Relaxed structures: Sr3Hf2O7

A uniaxial stress strained Sr3Hf2O7 along [110]. Positive strain is tensile. The atoms and the rest of the lattice relaxed, so that the only stress is the imposed one.

Sr3Hf2O7 (I4/mmm), -2% uniaxial strain along [110], relaxed in PBEsol (VASP):
{"group": "Fmmm", "cell": {"a": 5.663, "b": 5.828, "c": 20.848}, "sites": [["Hf", "8i", 0, 0, 0.0995], ["O", "4a", 0, 0, 0], ["O", "8i", 0, 0, 0.1985], ["O", "16j", 0.25, 0.25, 0.0977], ["Sr", "4b", 0, 0, 0.5], ["Sr", "8i", 0, 0, 0.3135]]}

Sr3Hf2O7 (I4/mmm), -1% uniaxial strain along [110], relaxed in PBEsol (VASP):
{"group": "Fmmm", "cell": {"a": 5.721, "b": 5.803, "c": 20.813}, "sites": [["Hf", "8i", 0, 0, 0.0996], ["O", "4a", 0, 0, 0], ["O", "8i", 0, 0, 0.1986], ["O", "16j", 0.25, 0.25, 0.0978], ["Sr", "4b", 0, 0, 0.5], ["Sr", "8i", 0, 0, 0.3136]]}

Sr3Hf2O7 (I4/mmm), +1% uniaxial strain along [110], relaxed in PBEsol (VASP):
{"group": "Fmmm", "cell": {"a": 5.755, "b": 5.836, "c": 20.747}, "sites": [["Hf", "8i", 0, 0, 0.0997], ["O", "4a", 0, 0, 0], ["O", "8i", 0, 0, 0.1987], ["O", "16j", 0.25, 0.25, 0.0978], ["Sr", "4b", 0, 0, 0.5], ["Sr", "8i", 0, 0, 0.3139]]}

Sr3Hf2O7 (I4/mmm), +2% uniaxial strain along [110], relaxed in PBEsol (VASP):
{"group": "Fmmm", "cell": {"a": 5.733, "b": 5.894, "c": 20.715}, "sites": [["Hf", "8i", 0, 0, 0.0997], ["O", "4a", 0, 0, 0], ["O", "8i", 0, 0, 0.1988], ["O", "16j", 0.25, 0.25, 0.0979], ["Sr", "4b", 0, 0, 0.5], ["Sr", "8i", 0, 0, 0.314]]}

Sr3Hf2O7 (I4/mmm), +2% uniaxial strain along [110], other dimensions held, relaxed in PBEsol (VASP):
{"group": "Fmmm", "cell": {"a": 5.779, "b": 5.894, "c": 20.779}, "sites": [["Hf", "8i", 0, 0, 0.0997], ["O", "4a", 0, 0, 0], ["O", "8i", 0, 0, 0.1985], ["O", "16j", 0.25, 0.25, 0.0979], ["Sr", "4b", 0, 0, 0.5], ["Sr", "8i", 0, 0, 0.3141]]}
